Relaxed structures: C9H7N3OS

In C9H7N3OS, every S atom was replaced by Se or Te. Each began in the structure of C9H7N3OS, and the atoms and the lattice relaxed within its symmetry.

C9H7N3OS (P-1), relaxed in HSE06+D3 (VASP):
{"group": "P-1", "cell": {"a": 6.627, "b": 8.073, "c": 9.29, "alpha": 71.69, "beta": 78.96, "gamma": 73.27}, "sites": [["C", "2i", 0.0079, 0.8878, 0.8254], ["C", "2i", 0.1468, 0.6102, 0.3167], ["C", "2i", 0.2771, 0.5945, 0.1834], ["C", "2i", 0.2951, 0.8049, 0.6351], ["C", "2i", 0.3515, 0.8659, 0.7547], ["C", "2i", 0.384, 0.7102, 0.3981], ["C", "2i", 0.4327, 0.7701, 0.516], ["C", "2i", 0.4699, 0.6397, 0.1585], ["C", "2i", 0.4747, 0.3026, 0.7327], ["H", "2i", 0.0033, 0.4274, 0.6583], ["H", "2i", 0.1876, 0.0185, 0.0068], ["H", "2i", 0.2272, 0.5476, 0.1022], ["H", "2i", 0.3065, 0.0896, 0.1275], ["H", "2i", 0.3262, 0.2648, 0.7486], ["H", "2i", 0.4098, 0.2112, 0.4908], ["H", "2i", 0.4251, 0.3683, 0.9452], ["N", "2i", 0.1751, 0.0779, 0.0927], ["N", "2i", 0.1825, 0.9159, 0.8534], ["N", "2i", 0.1974, 0.6671, 0.4211], ["O", "2i", 0.4657, 0.1312, 0.2386], ["S", "2i", 0.0317, 0.7964, 0.6723]]}

C9H7N3OS (P-1), relaxed in rVV10 (our DFT code):
{"group": "P-1", "cell": {"a": 6.607, "b": 7.947, "c": 9.325, "alpha": 70.04, "beta": 78.55, "gamma": 72.76}, "sites": [["C", "2i", 0.0066, 0.8861, 0.827], ["C", "2i", 0.1454, 0.6084, 0.3155], ["C", "2i", 0.2784, 0.5921, 0.1817], ["C", "2i", 0.2972, 0.8041, 0.633], ["C", "2i", 0.3548, 0.8641, 0.7521], ["C", "2i", 0.3861, 0.7102, 0.3952], ["C", "2i", 0.4356, 0.7701, 0.512], ["C", "2i", 0.4702, 0.3035, 0.7365], ["C", "2i", 0.4742, 0.6377, 0.1555], ["H", "2i", 0.0062, 0.4305, 0.6582], ["H", "2i", 0.1898, 0.0199, 0.003], ["H", "2i", 0.2286, 0.5439, 0.1013], ["H", "2i", 0.3115, 0.0919, 0.1229], ["H", "2i", 0.3196, 0.2658, 0.7532], ["H", "2i", 0.4049, 0.2107, 0.4966], ["H", "2i", 0.419, 0.371, 0.9485], ["N", "2i", 0.178, 0.0809, 0.0883], ["N", "2i", 0.1842, 0.9147, 0.8527], ["N", "2i", 0.1957, 0.6668, 0.4197], ["O", "2i", 0.4591, 0.134, 0.2418], ["S", "2i", 0.0291, 0.7942, 0.6716]]}

C9H7N3OS (P-1), relaxed in r2SCAN+D3(BJ) (our DFT code):
{"group": "P-1", "cell": {"a": 6.606, "b": 7.935, "c": 9.289, "alpha": 70.25, "beta": 78.85, "gamma": 72.6}, "sites": [["C", "2i", 0.0081, 0.8862, 0.8269], ["C", "2i", 0.1467, 0.6081, 0.3183], ["C", "2i", 0.2768, 0.5936, 0.1841], ["C", "2i", 0.2961, 0.8043, 0.6345], ["C", "2i", 0.3533, 0.8651, 0.7535], ["C", "2i", 0.3847, 0.7108, 0.3973], ["C", "2i", 0.4338, 0.7707, 0.5142], ["C", "2i", 0.4701, 0.6406, 0.1576], ["C", "2i", 0.4739, 0.3011, 0.7345], ["H", "2i", 0.003, 0.4316, 0.655], ["H", "2i", 0.1877, 0.0197, 0.0051], ["H", "2i", 0.2268, 0.546, 0.1038], ["H", "2i", 0.3073, 0.0915, 0.1248], ["H", "2i", 0.3254, 0.2622, 0.7514], ["H", "2i", 0.4085, 0.2093, 0.4938], ["H", "2i", 0.4253, 0.3666, 0.9466], ["N", "2i", 0.1753, 0.081, 0.0896], ["N", "2i", 0.1836, 0.9152, 0.8532], ["N", "2i", 0.1973, 0.666, 0.422], ["O", "2i", 0.4631, 0.132, 0.2406], ["S", "2i", 0.031, 0.794, 0.6731]]}

C9H7N3OSe (P-1), relaxed in rVV10 (our DFT code):
{"group": "P-1", "cell": {"a": 6.581, "b": 8.228, "c": 9.258, "alpha": 68.81, "beta": 78.81, "gamma": 73.46}, "sites": [["C", "2i", 0.0062, 0.111, 0.169], ["C", "2i", 0.1538, 0.614, 0.3145], ["C", "2i", 0.2905, 0.5963, 0.1826], ["C", "2i", 0.2992, 0.8003, 0.635], ["C", "2i", 0.3478, 0.8616, 0.7553], ["C", "2i", 0.3943, 0.7119, 0.3976], ["C", "2i", 0.4415, 0.7703, 0.5153], ["C", "2i", 0.4594, 0.3018, 0.733], ["C", "2i", 0.4877, 0.6398, 0.1587], ["H", "2i", 0.0001, 0.5785, 0.3385], ["H", "2i", 0.1934, 0.0118, 0.0012], ["H", "2i", 0.2425, 0.5485, 0.1019], ["H", "2i", 0.3084, 0.2646, 0.7485], ["H", "2i", 0.324, 0.0844, 0.1147], ["H", "2i", 0.3999, 0.2077, 0.4933], ["H", "2i", 0.4023, 0.3703, 0.9438], ["N", "2i", 0.1757, 0.9151, 0.8519], ["N", "2i", 0.1878, 0.0715, 0.0848], ["N", "2i", 0.2025, 0.6705, 0.4197], ["O", "2i", 0.4665, 0.1371, 0.2335], ["Se", "2i", 0.0098, 0.7832, 0.6678]]}

C9H7N3OSe (P-1), relaxed in r2SCAN+D3(BJ) (our DFT code):
{"group": "P-1", "cell": {"a": 6.592, "b": 8.193, "c": 9.241, "alpha": 68.94, "beta": 79.08, "gamma": 73.47}, "sites": [["C", "2i", 0.0048, 0.1109, 0.1686], ["C", "2i", 0.1569, 0.6135, 0.3177], ["C", "2i", 0.2918, 0.5981, 0.1859], ["C", "2i", 0.2964, 0.8014, 0.6378], ["C", "2i", 0.3452, 0.8631, 0.7578], ["C", "2i", 0.3924, 0.7133, 0.4011], ["C", "2i", 0.4378, 0.7718, 0.5191], ["C", "2i", 0.4625, 0.2982, 0.7289], ["C", "2i", 0.4859, 0.6437, 0.1625], ["H", "2i", 0.0056, 0.5764, 0.3414], ["H", "2i", 0.1913, 0.012, 0.0032], ["H", "2i", 0.2451, 0.5506, 0.1051], ["H", "2i", 0.3141, 0.2595, 0.7438], ["H", "2i", 0.3197, 0.0843, 0.1165], ["H", "2i", 0.4054, 0.3648, 0.9396], ["H", "2i", 0.4057, 0.2054, 0.4883], ["N", "2i", 0.1745, 0.9157, 0.8534], ["N", "2i", 0.1852, 0.072, 0.0859], ["N", "2i", 0.2042, 0.6698, 0.4226], ["O", "2i", 0.4717, 0.1346, 0.2316], ["Se", "2i", 0.0119, 0.7841, 0.671]]}

C9H7N3OTe (P-1), relaxed in rVV10 (our DFT code):
{"group": "P-1", "cell": {"a": 6.599, "b": 8.894, "c": 9.067, "alpha": 64.92, "beta": 74.77, "gamma": 79.45}, "sites": [["C", "2i", 0.0249, 0.1643, 0.1052], ["C", "2i", 0.1772, 0.3197, 0.6156], ["C", "2i", 0.2948, 0.6432, 0.7999], ["C", "2i", 0.3219, 0.1901, 0.5969], ["C", "2i", 0.3319, 0.7619, 0.865], ["C", "2i", 0.406, 0.4077, 0.7134], ["C", "2i", 0.4409, 0.7213, 0.3008], ["C", "2i", 0.4432, 0.5252, 0.7738], ["C", "2i", 0.4828, 0.8304, 0.3603], ["H", "2i", 0.0239, 0.3399, 0.5825], ["H", "2i", 0.1963, 0.0029, 0.001], ["H", "2i", 0.2815, 0.1085, 0.5489], ["H", "2i", 0.2926, 0.7346, 0.263], ["H", "2i", 0.3397, 0.1066, 0.0717], ["H", "2i", 0.3661, 0.9306, 0.3724], ["H", "2i", 0.4025, 0.4857, 0.1979], ["N", "2i", 0.1598, 0.8521, 0.9187], ["N", "2i", 0.2004, 0.0833, 0.0573], ["N", "2i", 0.2167, 0.4267, 0.6716], ["O", "2i", 0.4854, 0.2218, 0.13], ["Te", "2i", 0.0166, 0.3308, 0.23]]}

C9H7N3OTe (P-1), relaxed in r2SCAN+D3(BJ) (our DFT code):
{"group": "P-1", "cell": {"a": 6.621, "b": 8.862, "c": 9.059, "alpha": 64.47, "beta": 75.22, "gamma": 79.85}, "sites": [["C", "2i", 0.0263, 0.1619, 0.1058], ["C", "2i", 0.1808, 0.3257, 0.6162], ["C", "2i", 0.289, 0.6495, 0.8011], ["C", "2i", 0.3256, 0.1974, 0.5993], ["C", "2i", 0.3257, 0.767, 0.8674], ["C", "2i", 0.4025, 0.4151, 0.7162], ["C", "2i", 0.4367, 0.5329, 0.7767], ["C", "2i", 0.4443, 0.7123, 0.2956], ["C", "2i", 0.4828, 0.8217, 0.3555], ["H", "2i", 0.0302, 0.3443, 0.5815], ["H", "2i", 0.1948, 0.0043, 0.002], ["H", "2i", 0.2881, 0.1154, 0.5512], ["H", "2i", 0.2991, 0.7241, 0.2559], ["H", "2i", 0.3376, 0.1064, 0.0726], ["H", "2i", 0.3662, 0.9205, 0.3664], ["H", "2i", 0.4119, 0.4763, 0.1932], ["N", "2i", 0.1551, 0.8554, 0.9198], ["N", "2i", 0.1999, 0.0828, 0.0589], ["N", "2i", 0.2173, 0.4327, 0.6722], ["O", "2i", 0.4951, 0.2174, 0.1255], ["Te", "2i", 0.0161, 0.3245, 0.2302]]}
